Relaxed structures: GaAlP2

Films of GaAlP2 with (100) faces were cut to different thicknesses. Each has the bulk's composition, and bare surfaces. Indices refer to the conventional cell of the ordered crystal (C2/m). On the hexagonal axes of the simpler crystal in which Al and Ga aren't told apart, (100) is of the type {0001}. The in-plane lattice was held at the bulk's, and all atoms relaxed.

GaAlP2 (C2/m), relaxed in HSE06:
{"group": "C2/m", "cell": {"a": 13.114, "b": 3.856, "c": 6.678, "beta": 99.78}, "sites": [["Al", "4i", 0.1496, 0, 0.7172], ["Ga", "4i", 0.1549, 0.5, 0.2169], ["P", "4i", 0.0852, 0, 0.0297], ["P", "4i", 0.0855, 0.5, 0.5266]]}

GaAlP2 (C2/m), relaxed in r2SCAN+D4:
{"group": "C2/m", "cell": {"a": 13.048, "b": 3.838, "c": 6.646, "beta": 99.79}, "sites": [["Al", "4i", 0.1501, 0, 0.7172], ["Ga", "4i", 0.1552, 0.5, 0.217], ["P", "4i", 0.0857, 0, 0.0303], ["P", "4i", 0.086, 0.5, 0.5262]]}

The (100) surface of GaAlP2 (C2/m), 19.3 Å film, relaxed in HSE06:
24
Lattice="6.6786 0 0 0 3.8565 0 0 0 29.8701" pbc="T T F"
P 4.721 1.928 5.86
Ga 3.588 0 6.474
P 1.367 0 7.379
Al 6.532 1.928 7.428
P 2.105 0 9.494
P 5.655 1.928 9.602
Al 3.349 1.928 10.246
Ga 6.642 0 10.619
Ga 3.339 1.928 12.861
Al 6.671 0 13.073
P 4.432 0 13.826
P 1.124 1.928 13.836
P 4.464 0 16.044
P 1.094 1.928 16.034
Al 2.225 0 16.797
Ga 5.558 1.928 17.009
Ga 2.254 0 19.251
Al 5.547 1.928 19.624
P 3.242 1.928 20.268
P 0.113 0 20.376
Al 2.364 1.928 22.442
P 0.851 0 22.491
Ga 5.308 0 23.396
P 4.176 1.928 24.01

The (100) surface of GaAlP2 (C2/m), 19.3 Å film, relaxed in PBEsol:
24
Lattice="6.6507 0 0 0 3.8402 0 0 0 29.8701" pbc="T T F"
P 4.695 1.92 5.887
Ga 3.582 0 6.538
P 1.359 0 7.398
Al 6.505 1.92 7.45
P 2.092 0 9.521
P 5.638 1.92 9.629
Al 3.337 1.92 10.268
Ga 6.618 0 10.638
Ga 3.326 1.92 12.864
Al 6.644 0 13.076
P 4.407 0 13.822
P 1.127 1.92 13.832
P 4.453 0 16.048
P 1.081 1.92 16.038
Al 2.216 0 16.794
Ga 5.534 1.92 17.006
Ga 2.242 0 19.232
Al 5.522 1.92 19.602
P 3.221 1.92 20.242
P 0.116 0 20.349
Al 2.355 1.92 22.42
P 0.85 0 22.472
Ga 5.277 0 23.332
P 4.165 1.92 23.983

The (100) surface of GaAlP2 (C2/m), 19.3 Å film, relaxed in r2SCAN:
24
Lattice="6.6722 0 0 0 3.8526 0 0 0 29.8701" pbc="T T F"
P 4.697 1.926 5.885
Ga 3.573 0 6.492
P 1.356 0 7.386
Al 6.517 1.926 7.441
P 2.102 0 9.51
P 5.647 1.926 9.62
Al 3.344 1.926 10.259
Ga 6.637 0 10.63
Ga 3.333 1.926 12.861
Al 6.664 0 13.073
P 4.424 0 13.821
P 1.125 1.926 13.831
P 4.464 0 16.049
P 1.091 1.926 16.039
Al 2.224 0 16.797
Ga 5.555 1.926 17.009
Ga 2.251 0 19.24
Al 5.544 1.926 19.611
P 3.241 1.926 20.251
P 0.114 0 20.36
Al 2.371 1.926 22.429
P 0.86 0 22.484
Ga 5.315 0 23.378
P 4.191 1.926 23.985

The (100) surface of GaAlP2 (C2/m), 19.3 Å film, relaxed in r2SCAN+D4:
24
Lattice="6.6461 0 0 0 3.8375 0 0 0 29.8701" pbc="T T F"
P 4.685 1.919 5.901
Ga 3.565 0 6.517
P 1.356 0 7.408
Al 6.495 1.919 7.459
P 2.096 0 9.529
P 5.626 1.919 9.633
Al 3.333 1.919 10.277
Ga 6.612 0 10.644
Ga 3.32 1.919 12.867
Al 6.638 0 13.077
P 4.405 0 13.824
P 1.122 1.919 13.834
P 4.448 0 16.046
P 1.086 1.919 16.036
Al 2.215 0 16.793
Ga 5.533 1.919 17.003
Ga 2.241 0 19.227
Al 5.52 1.919 19.593
P 3.227 1.919 20.237
P 0.111 0 20.341
Al 2.358 1.919 22.411
P 0.851 0 22.462
Ga 5.288 0 23.353
P 4.168 1.919 23.969
